Computed properties of MgInGaO4 (Imma)

This crystal was modelled from ZnGa2O4 (Fd-3m) by replacing Zn by Mg, then replacing 50% of the Ga by In in an ordered pattern.

How was it computed?
VASP relaxed the cell in PBE, with PBE PAW potentials (O, Mg, Ga_d, In_d), a 520 eV cutoff, Gaussian smearing of 0.02 eV. That geometry also served for the hybrid HSE06@PBE (GPAW).

Computing times, on virtual CPUs of a shared server
Method | k-points | One run
PBE (VASP) | 5×5×5 | not given
r2SCAN (VASP) | 5×5×5 | not given
HSE06@PBE (GPAW) | 3×3×3 | 4.6 min on 4 CPUs
One run is the wall time to compute the 14-atom cell from scratch, at fixed geometry with those k-points, plus any analysis of its bands, orbitals and charges, which differs between methods.

What does the calculation predict?
Property | Method and value
Band gap (eV) | PBE gives 2.09, HSE06@PBE gives 3.56
Formation energy (eV/atom) | PBE gives −1.980
Volume per atom (Å³) | PBE gives 12.03

In PBE the gap is direct; the valence edge is mainly O p.

What has been measured?
The measured lattice constant a is 8.56615 Å (Koike et al., 2024; on samples of about this composition whose sites are disordered), while PBE gives 8.767 Å for the parent's cell size.

What is known of its stability?
At 0 K, the machine-learned potential SevenNet-l3i5 finds no imaginary vibration at the zone centre. Its PBE energy of mixing from MgGa2O4 and MgIn2O4 in the Fd-3m structure is +30 meV/atom.

Where are the atoms?
The crystal is orthorhombic (Imma). Its primitive cell in extended XYZ format, in Å:
14
Lattice="0.0472 4.3847 4.3809 4.3847 0.0472 4.3809 4.4319 4.4319 0" pbc="T T T"
O 5.489 3.374 5.308
O 5.654 5.654 7.664
O 7.642 7.642 7.664
O 7.705 5.59 5.645
O 3.438 3.438 3.288
O 3.374 5.489 5.308
O 5.59 7.705 5.645
O 5.426 5.426 3.288
Mg 4.432 4.432 0.037
Mg 2.216 2.216 2.153
In 3.324 3.324 5.476
In 5.54 5.54 5.476
Ga 3.348 5.516 3.286
Ga 5.516 3.348 3.286